Relaxed structures: Ni2Cu2Al3

Films of Ni2Cu2Al3 with (11-20) faces were cut to different thicknesses. Each has the bulk's composition, and bare surfaces. The in-plane lattice was held at the bulk's, and all atoms relaxed.

Ni2Cu2Al3 (R3m), relaxed in PBEsol:
{"group": "R3m", "cell": {"a": 2.693, "c": 42.199}, "sites": [["Al", "3a", 0, 0, 0.1386], ["Al", "3a", 0, 0, 0.2921], ["Al", "3a", 0, 0, 0.5697], ["Cu", "3a", 0, 0, 0.715], ["Cu", "3a", 0, 0, 0.8544], ["Ni", "3a", 0, 0, 0.0023], ["Ni", "3a", 0, 0, 0.4279]]}

The (11-20) surface of Ni2Cu2Al3 (R3m), 4.0 Å film, relaxed in r2SCAN:
21
Lattice="14.1859 0.0047 0 -0.5128 4.6364 0 0 0 15.6928" pbc="T T F"
Al 1.664 0.783 6.362
Al 8.089 1.8 6.423
Al 3.646 4.348 6.376
Cu 5.827 3.05 6.61
Ni 10.067 0.422 6.676
Ni 13.907 2.199 6.669
Cu 11.743 3.636 6.658
Cu 6.085 0.76 7.846
Cu 11.987 1.311 7.846
Al 3.894 1.999 7.846
Ni 9.835 2.681 7.846
Al 1.487 3.171 7.846
Al 7.764 4.083 7.846
Ni 13.655 4.578 7.846
Ni 10.067 0.422 9.017
Ni 13.907 2.199 9.024
Cu 11.743 3.636 9.035
Cu 5.827 3.05 9.082
Al 1.664 0.783 9.331
Al 8.089 1.8 9.27
Al 3.646 4.348 9.317

The (11-20) surface of Ni2Cu2Al3 (R3m), 4.0 Å film, relaxed in PBEsol:
21
Lattice="14.1521 0.0013 0 -0.5127 4.6355 0 0 0 15.6928" pbc="T T F"
Al 1.64 0.795 6.341
Al 8.073 1.785 6.401
Al 3.653 4.346 6.356
Cu 5.818 3.033 6.612
Ni 10.05 0.402 6.681
Ni 13.864 2.226 6.675
Cu 11.708 3.634 6.662
Cu 6.075 0.746 7.846
Cu 11.957 1.312 7.846
Al 3.888 1.992 7.846
Ni 9.809 2.664 7.846
Al 1.488 3.191 7.846
Al 7.743 4.066 7.846
Ni 13.612 4.594 7.846
Ni 10.05 0.402 9.012
Ni 13.864 2.226 9.018
Cu 11.708 3.634 9.031
Cu 5.818 3.033 9.081
Al 8.073 1.785 9.292
Al 3.653 4.346 9.337
Al 1.64 0.795 9.352

The (11-20) surface of Ni2Cu2Al3 (R3m), 5.4 Å film, relaxed in r2SCAN:
28
Lattice="14.1859 0.0047 0 -0.5128 4.6364 0 0 0 17.0392" pbc="T T F"
Al 1.635 0.832 6.314
Al 8.106 1.759 6.437
Al 3.652 4.345 6.356
Cu 5.828 3.02 6.674
Cu 11.732 3.643 6.743
Ni 10.08 0.428 6.781
Ni 13.905 2.219 6.76
Cu 6.073 0.717 7.72
Al 3.889 1.993 7.769
Ni 9.82 2.652 7.843
Al 1.49 3.236 7.793
Al 7.765 4.033 7.779
Ni 13.664 4.615 7.805
Cu 12.002 1.319 7.88
Ni 10.076 0.334 9.196
Al 1.746 0.917 9.247
Ni 13.92 2.297 9.235
Cu 11.745 3.638 9.159
Al 8.022 1.715 9.26
Cu 5.817 3.035 9.319
Al 3.632 4.311 9.27
Cu 11.989 1.325 10.296
Ni 9.823 2.746 10.258
Ni 13.648 4.537 10.279
Cu 6.084 0.702 10.366
Al 7.85 4.078 10.603
Al 3.909 2.026 10.683
Al 1.379 3.15 10.726

The (11-20) surface of Ni2Cu2Al3 (R3m), 5.4 Å film, relaxed in PBEsol:
28
Lattice="14.1521 0.0013 0 -0.5127 4.6355 0 0 0 17.0392" pbc="T T F"
Al 1.605 0.847 6.285
Al 3.658 4.334 6.33
Al 8.095 1.746 6.413
Cu 5.82 3 6.68
Cu 11.703 3.646 6.747
Ni 10.063 0.407 6.792
Ni 13.857 2.248 6.77
Cu 6.062 0.7 7.725
Al 3.882 1.98 7.765
Ni 9.798 2.643 7.84
Al 1.488 3.255 7.788
Al 7.745 4.017 7.781
Ni 13.626 4.63 7.808
Cu 11.971 1.322 7.881
Ni 10.054 0.326 9.2
Ni 13.882 2.313 9.231
Cu 11.714 3.639 9.158
Al 1.745 0.937 9.251
Al 8.001 1.699 9.258
Cu 5.806 3.018 9.314
Al 3.625 4.298 9.274
Ni 9.807 2.725 10.247
Cu 11.959 1.328 10.292
Ni 13.601 4.566 10.269
Cu 6.076 0.682 10.36
Al 7.839 4.064 10.626
Al 3.914 2.016 10.709
Al 1.348 3.165 10.754

The (11-20) surface of Ni2Cu2Al3 (R3m), 6.7 Å film, relaxed in r2SCAN:
35
Lattice="14.1859 0.0047 0 -0.5128 4.6364 0 0 0 18.3857" pbc="T T F"
Al 1.593 0.91 6.336
Al 3.682 4.299 6.341
Al 8.115 1.731 6.39
Cu 5.848 2.967 6.619
Ni 10.111 0.437 6.814
Ni 13.856 2.265 6.783
Cu 11.723 3.663 6.803
Cu 6.09 0.667 7.697
Al 3.886 1.965 7.724
Al 1.494 3.291 7.742
Al 7.773 3.993 7.745
Ni 14.17 0.015 7.881
Ni 9.811 2.648 7.894
Cu 11.994 1.34 7.957
Ni 10.041 0.309 9.193
Al 1.731 0.987 9.193
Al 8.015 1.654 9.193
Ni -0.256 2.354 9.193
Cu 5.818 2.954 9.193
Cu 11.737 3.653 9.193
Al 3.691 4.297 9.193
Cu 11.994 1.34 10.428
Ni 14.17 0.015 10.505
Ni 9.811 2.648 10.492
Al 1.494 3.291 10.644
Al 7.773 3.993 10.64
Cu 6.09 0.667 10.689
Al 3.886 1.965 10.662
Ni 10.111 0.437 11.572
Ni 13.856 2.265 11.602
Cu 11.723 3.663 11.583
Cu 5.848 2.967 11.767
Al 1.593 0.91 12.05
Al 8.115 1.731 11.996
Al 3.682 4.299 12.044

The (11-20) surface of Ni2Cu2Al3 (R3m), 6.7 Å film, relaxed in PBEsol:
35
Lattice="14.1521 0.0013 0 -0.5127 4.6355 0 0 0 18.3857" pbc="T T F"
Al 1.553 0.923 6.308
Al 3.69 4.283 6.319
Al 8.112 1.725 6.364
Cu 5.843 2.946 6.626
Ni 10.092 0.425 6.821
Ni 13.808 2.291 6.794
Cu 11.687 3.667 6.808
Cu 6.084 0.652 7.688
Al 3.878 1.948 7.713
Al 1.492 3.31 7.734
Al 7.755 3.981 7.742
Ni 14.127 0.025 7.891
Ni 9.789 2.64 7.904
Cu 11.962 1.343 7.961
Ni 10.019 0.306 9.193
Al 1.727 1.002 9.193
Al 7.988 1.641 9.193
Ni -0.257 2.368 9.193
Cu 5.804 2.931 9.193
Cu 11.704 3.652 9.193
Al 3.699 4.289 9.193
Cu 11.962 1.343 10.424
Ni 14.127 0.025 10.495
Ni 9.789 2.64 10.482
Al 7.755 3.981 10.643
Cu 6.084 0.652 10.698
Al 3.878 1.948 10.672
Al 1.492 3.31 10.652
Ni 10.092 0.425 11.565
Ni 13.808 2.291 11.592
Cu 11.687 3.667 11.577
Cu 5.843 2.946 11.76
Al 8.112 1.725 12.021
Al 1.553 0.923 12.077
Al 3.69 4.283 12.067
